LaCoZn (P-62m)

LaCoZn was derived from LaIrZn (P-62m) by replacing Ir by Co.

Method
VASP relaxed the cell in r2SCAN, with PBE PAW potentials (Co, Zn, La), a 450 eV cutoff, Gaussian smearing of 0.1 eV. A copy was also relaxed with PBEsol (Quantum ESPRESSO) and the machine-learned potential SevenNet-0.

Computing times, on virtual CPUs of a shared Intel Xeon server
Method | k-points | One run
r2SCAN (VASP) | 5×5×8 | not given
PBEsol (Quantum ESPRESSO) | 5×5×8 | 3.8 min on 8 CPUs
MS2 (VASP) | 5×5×8 | not given
HLE17 (VASP) | 5×5×8 | not given
SevenNet-0 | n/a | under 1 s on 1 CPU
One run is the wall time to compute the 9-atom cell from scratch, at fixed geometry with those k-points, plus any analysis of its bands, orbitals and charges, which differs between methods.

The properties listed below are for a state with no moment on Co. The density of states is a broadened average over interpolated bands, and can be 20% or more from the value at the Fermi level itself.

Structure
The crystal is hexagonal (P-62m). Its primitive cell in JSON:
{"lattice_angstrom": [[7.1235, 0.0, 0.0], [-3.5617, 6.1691, 0.0], [0.0, 0.0, 3.9014]], "species": ["Zn", "Zn", "Zn", "La", "La", "La", "Co", "Co", "Co"], "fractional": [[0.0, 0.2237, 0.5], [0.2237, 0.0, 0.5], [0.7763, 0.7763, 0.5], [0.0, 0.578, 0.0], [0.578, 0.0, 0.0], [0.422, 0.422, 0.0], [0.0, 0.0, 0.0], [0.6667, 0.3333, 0.5], [0.3333, 0.6667, 0.5]]}

Properties
Method | Formation energy (eV/atom) | Volume per atom (Å³) | Bulk modulus (GPa) | Density of states at E_F (states/eV per atom)
r2SCAN | −0.077 | 19.05 | n/a | 0.66
PBEsol | −0.141 | 18.31 | n/a | 0.68
SevenNet-0 | −0.217 | 19.54 | 73 | n/a

It has no band gap in r2SCAN.

Stability
At 0 K, SevenNet-0 finds no imaginary vibration in a supercell of 18 atoms.